Relaxed structures: Fe5Co7

The amount of Ir in Fe5Co7 was varied, by putting it in place of one Co atom (site 7 of 7) in cells of 36 and 12 atoms. In each cell the atoms and the lattice relaxed.

Fe5Co7 (P3m1), spin-polarized, relaxed in HSE06 (doubtful):
{"group": "P3m1", "cell": {"a": 2.595, "c": 25.248}, "sites": [["Co", "1a", 0, 0, 0.2915], ["Co", "1a", 0, 0, 0.4642], ["Co", "1a", 0, 0, 0.6251], ["Co", "1c", "2/3", "1/3", 0.0361], ["Co", "1c", "2/3", "1/3", 0.2102], ["Co", "1c", "2/3", "1/3", 0.5417], ["Co", "1c", "2/3", "1/3", 0.878], ["Fe", "1a", 0, 0, 0.1217], ["Fe", "1a", 0, 0, 0.7909], ["Fe", "1a", 0, 0, 0.9574], ["Fe", "1c", "2/3", "1/3", 0.3788], ["Fe", "1c", "2/3", "1/3", 0.7044]]}

Fe5Co7 (P3m1), spin-polarized, relaxed in HSE12s (doubtful):
{"group": "P3m1", "cell": {"a": 2.687, "c": 25.772}, "sites": [["Co", "1a", 0, 0, 0.2874], ["Co", "1a", 0, 0, 0.4638], ["Co", "1a", 0, 0, 0.6228], ["Co", "1c", "2/3", "1/3", 0.0369], ["Co", "1c", "2/3", "1/3", 0.2107], ["Co", "1c", "2/3", "1/3", 0.5404], ["Co", "1c", "2/3", "1/3", 0.8791], ["Fe", "1a", 0, 0, 0.1251], ["Fe", "1a", 0, 0, 0.7934], ["Fe", "1a", 0, 0, 0.9574], ["Fe", "1c", "2/3", "1/3", 0.3766], ["Fe", "1c", "2/3", "1/3", 0.7064]]}

Ir substituting for Co (site 7 of 7) in Fe5Co7 (P3m1), 4.76% Ir, spin-polarized, relaxed in PBEsol (doubtful):
{"group": "P31m", "cell": {"a": 4.252, "c": 24.02}, "sites": [["Co", "1a", 0, 0, 0.0365], ["Co", "1a", 0, 0, 0.2091], ["Co", "1a", 0, 0, 0.5448], ["Co", "2b", "1/3", "2/3", 0.0384], ["Co", "2b", "1/3", "2/3", 0.2088], ["Co", "2b", "1/3", "2/3", 0.5451], ["Co", "2b", "1/3", "2/3", 0.8719], ["Co", "3c", 0, 0.6665, 0.463], ["Co", "3c", 0, 0.6666, 0.2909], ["Co", "3c", 0, 0.6674, 0.6281], ["Fe", "1a", 0, 0, 0.3771], ["Fe", "1a", 0, 0, 0.7101], ["Fe", "2b", "1/3", "2/3", 0.3771], ["Fe", "2b", "1/3", "2/3", 0.7095], ["Fe", "3c", 0, 0.6572, 0.9562], ["Fe", "3c", 0, 0.6609, 0.7882], ["Fe", "3c", 0, 0.6679, 0.1229], ["Ir", "1a", 0, 0, 0.8731]]}

Ir substituting for Co (site 7 of 7) in Fe5Co7 (P3m1), 14.3% Ir, spin-polarized, relaxed in PBEsol (doubtful):
12
Lattice="2.5082 0 0 -1.2541 2.1722 0 0 0 23.9971" pbc="T T T"
Co 1.254 0.724 0.987
Fe 0 0 3.005
Co 1.254 0.724 5.058
Co 0 0 7.003
Fe 1.254 0.724 9.053
Co 0 0 11.095
Co 1.254 0.724 13.039
Co 0 0 15.012
Fe 1.254 0.724 16.954
Fe 0 0 18.817
Ir 1.254 0.724 20.926
Fe 0 0 23.034
